Relaxed structures: MnFeZn4

In MnFeZn4, every Fe atom was replaced by Co or Ru. Each began in the structure of MnFeZn4, and the atoms and the lattice relaxed within its symmetry.

MnFeZn4 (P4/mmm), spin-polarized, relaxed in PBEsol (our DFT code):
{"group": "P4/mmm", "cell": {"a": 2.626, "c": 11.14}, "sites": [["Fe", "1d", 0.5, 0.5, 0.5], ["Mn", "1a", 0, 0, 0], ["Zn", "2g", 0, 0, 0.3399], ["Zn", "2h", 0.5, 0.5, 0.1618]]}

MnFeZn4 (P4/mmm), spin-polarized, relaxed in LDA (VASP):
{"group": "P4/mmm", "cell": {"a": 2.579, "c": 11.05}, "sites": [["Fe", "1d", 0.5, 0.5, 0.5], ["Mn", "1a", 0, 0, 0], ["Zn", "2g", 0, 0, 0.3407], ["Zn", "2h", 0.5, 0.5, 0.1617]]}

MnFeZn4 (P4/mmm), spin-polarized, relaxed in HSEsol (our DFT code) (doubtful):
{"group": "P4/mmm", "cell": {"a": 2.7, "c": 11.378}, "sites": [["Fe", "1d", 0.5, 0.5, 0.5], ["Mn", "1a", 0, 0, 0], ["Zn", "2g", 0, 0, 0.3381], ["Zn", "2h", 0.5, 0.5, 0.1715]]}

MnCoZn4 (P4/mmm), spin-polarized, relaxed in HSE06 (our DFT code) (doubtful):
{"group": "P4/mmm", "cell": {"a": 2.867, "c": 10.491}, "sites": [["Co", "1d", 0.5, 0.5, 0.5], ["Mn", "1a", 0, 0, 0], ["Zn", "2g", 0, 0, 0.3492], ["Zn", "2h", 0.5, 0.5, 0.1777]]}

MnRuZn4 (P4/mmm), spin-polarized, relaxed in LDA (VASP):
{"group": "P4/mmm", "cell": {"a": 2.821, "c": 9.613}, "sites": [["Mn", "1a", 0, 0, 0], ["Ru", "1d", 0.5, 0.5, 0.5], ["Zn", "2g", 0, 0, 0.3325], ["Zn", "2h", 0.5, 0.5, 0.1612]]}

MnRuZn4 (P4/mmm), spin-polarized, relaxed in r2SCAN (our DFT code) (doubtful):
{"group": "P4/mmm", "cell": {"a": 2.992, "c": 9.361}, "sites": [["Mn", "1a", 0, 0, 0], ["Ru", "1d", 0.5, 0.5, 0.5], ["Zn", "2g", 0, 0, 0.3433], ["Zn", "2h", 0.5, 0.5, 0.1801]]}

MnRuZn4 (P4/mmm), spin-polarized, relaxed in HSEsol (our DFT code) (doubtful):
{"group": "P4/mmm", "cell": {"a": 3.036, "c": 9.241}, "sites": [["Mn", "1a", 0, 0, 0], ["Ru", "1d", 0.5, 0.5, 0.5], ["Zn", "2g", 0, 0, 0.3511], ["Zn", "2h", 0.5, 0.5, 0.1886]]}
